Relaxed structures: GaN

The amount of Au in GaN was varied, by putting it in place of one Ga atom in cells of 36, 16 and 8 atoms. In each cell the atoms and the lattice relaxed.

GaN (P63mc), relaxed in PBEsol+D3(BJ) (Quantum ESPRESSO):
{"group": "P6_3mc", "cell": {"a": 3.167, "c": 5.16}, "sites": [["Ga", "2b", "1/3", "2/3", 0.4999], ["N", "2b", "1/3", "2/3", 0.1233]]}

GaN (P63mc), relaxed in SCAN (GPAW):
{"group": "P6_3mc", "cell": {"a": 3.215, "c": 5.227}, "sites": [["Ga", "2b", "1/3", "2/3", 0.5002], ["N", "2b", "1/3", "2/3", 0.123]]}

Au substituting for Ga in GaN (P63mc), 5.56% Au, spin-polarized, relaxed in r2SCAN (our DFT code):
{"group": "R3m", "cell": {"a": 9.617, "c": 15.634}, "sites": [["Au", "3a", 0, 0, 0.8887], ["Ga", "3a", 0, 0, 0.2221], ["Ga", "3a", 0, 0, 0.5549], ["Ga", "9b", 0.2204, 0.4407, 0.7235], ["Ga", "9b", 0.2211, 0.4423, 0.3871], ["Ga", "9b", 0.2222, 0.4443, 0.0558], ["Ga", "18c", 0.0004, 0.3353, 0.8892], ["N", "3a", 0, 0, 0.0268], ["N", "3a", 0, 0, 0.348], ["N", "3a", 0, 0, 0.6816], ["N", "9b", 0.2097, 0.4193, 0.51], ["N", "9b", 0.2219, 0.4437, 0.8488], ["N", "9b", 0.2222, 0.4444, 0.1813], ["N", "18c", 0.0005, 0.3328, 0.014]]}

Au substituting for Ga in GaN (P63mc), 5.56% Au, spin-polarized, relaxed in PBEsol (our DFT code):
{"group": "R3m", "cell": {"a": 9.604, "c": 15.651}, "sites": [["Au", "3a", 0, 0, 0.5568], ["Ga", "3a", 0, 0, 0.2214], ["Ga", "3a", 0, 0, 0.8888], ["Ga", "9b", 0.2206, 0.4412, 0.3904], ["Ga", "9b", 0.2214, 0.4428, 0.0536], ["Ga", "9b", 0.2221, 0.4443, 0.7224], ["Ga", "18c", 0.0003, 0.3347, 0.5559], ["N", "3a", 0, 0, 0.0145], ["N", "3a", 0, 0, 0.3475], ["N", "3a", 0, 0, 0.6937], ["N", "9b", 0.2109, 0.4218, 0.1765], ["N", "9b", 0.2218, 0.4436, 0.5157], ["N", "9b", 0.2222, 0.4443, 0.8477], ["N", "18c", 0.0003, 0.3326, 0.6806]]}

Au substituting for Ga in GaN (P63mc), 12.5% Au, relaxed in r2SCAN (our DFT code):
16
Lattice="-3.2201 -0.1165 5.3073 3.2201 -0.1165 5.3073 -3.2201 5.5255 -0.1226" pbc="T T T"
N -0.043 1.747 1.905
N -1.61 4.525 1.885
Ga -3.173 3.578 2.613
Ga -1.61 0.812 2.657
N 1.61 0.993 4.411
N -1.61 0.815 4.635
N -3.288 3.543 4.562
N 0.068 3.543 4.562
Ga -3.215 1.746 5.247
Ga -0.005 1.746 5.247
Ga -4.83 4.487 5.209
Au -1.61 4.775 5.401
N 0.043 1.631 7.213
N -1.61 4.288 7.423
Ga -1.61 0.767 7.816
Ga -3.267 3.462 7.921

Au substituting for Ga in GaN (P63mc), 12.5% Au, relaxed in PBEsol (our DFT code):
16
Lattice="-3.215 -0.1119 5.3058 3.215 -0.1119 5.3058 -3.215 5.5207 -0.1179" pbc="T T T"
N -0.043 1.752 1.908
N -1.607 4.524 1.887
Ga -3.168 3.579 2.617
Ga -1.607 0.814 2.651
N 1.607 0.988 4.416
N -1.607 0.817 4.631
N -3.274 3.548 4.566
N 0.059 3.548 4.566
Ga -3.211 1.744 5.25
Ga -0.004 1.744 5.25
Ga -4.823 4.49 5.213
Au -1.607 4.759 5.394
N 0.043 1.64 7.214
N -1.607 4.295 7.418
Ga -1.607 0.775 7.817
Ga -3.262 3.468 7.923

Au substituting for Ga in GaN (P63mc), 12.5% Au, relaxed in HSE06 (our DFT code):
16
Lattice="-3.2263 -0.1258 5.2947 3.2263 -0.1258 5.2947 -3.2263 5.5166 -0.1322" pbc="T T T"
N -0.046 1.732 1.898
N -1.613 4.507 1.874
Ga -1.613 0.8 2.65
Ga -3.176 3.565 2.601
N 1.613 0.968 4.4
N -1.613 0.813 4.621
N -3.29 3.548 4.552
N 0.063 3.548 4.552
Ga -3.224 1.74 5.226
Ga -0.002 1.74 5.226
Ga -4.839 4.478 5.19
Au -1.613 4.764 5.387
N 0.046 1.606 7.193
N -1.613 4.246 7.378
Ga -1.613 0.749 7.794
Ga -3.277 3.439 7.896

Au substituting for Ga in GaN (P63mc), 25% Au, spin-polarized, relaxed in r2SCAN (our DFT code):
8
Lattice="3.1999 0 0 -1.5999 -2.7712 0 0 0 -10.9604" pbc="T T T"
N 1.6 -0.924 -8.987
Ga 0 -1.847 -8.389
N 0 -1.847 -6.426
Au 1.6 -0.924 -5.394
N 1.6 -0.924 -3.17
Ga 0 -1.847 -2.598
N 0 -1.847 -0.604
Ga 1.6 -0.924 -0.013

Au substituting for Ga in GaN (P63mc), 25% Au, spin-polarized, relaxed in PBEsol (our DFT code):
8
Lattice="3.196 0 0 -1.598 -2.7678 0 0 0 -10.9271" pbc="T T T"
N 1.598 -0.923 -8.955
Ga 0 -1.845 -8.351
N 0 -1.845 -6.39
Au 1.598 -0.923 -5.381
N 1.598 -0.923 -3.18
Ga 0 -1.845 -2.599
N 0 -1.845 -0.608
Ga 1.598 -0.923 -0.011

Au substituting for Ga in GaN (P63mc), 25% Au, spin-polarized, relaxed in PBEsol+D3(BJ) (Quantum ESPRESSO):
8
Lattice="3.1778 0 0 -1.5889 -2.752 0 0 0 -10.8712" pbc="T T T"
N 1.589 -0.917 -8.91
Ga 0 -1.835 -8.308
N 0 -1.835 -6.361
Au 1.589 -0.917 -5.346
N 1.589 -0.917 -3.165
Ga 0 -1.835 -2.585
N 0 -1.835 -0.607
Ga 1.589 -0.917 -0.01

Au substituting for Ga in GaN (P63mc), 25% Au, spin-polarized, relaxed in SCAN (GPAW):
8
Lattice="3.2268 0 0 -1.6134 -2.7945 0 0 0 -11.0178" pbc="T T T"
N 1.613 -0.931 -9.031
Ga 0 -1.863 -8.425
N 0 -1.863 -6.439
Au 1.613 -0.931 -5.425
N 1.613 -0.931 -3.207
Ga 0 -1.863 -2.617
N 0 -1.863 -0.614
Ga 1.613 -0.931 -0.01
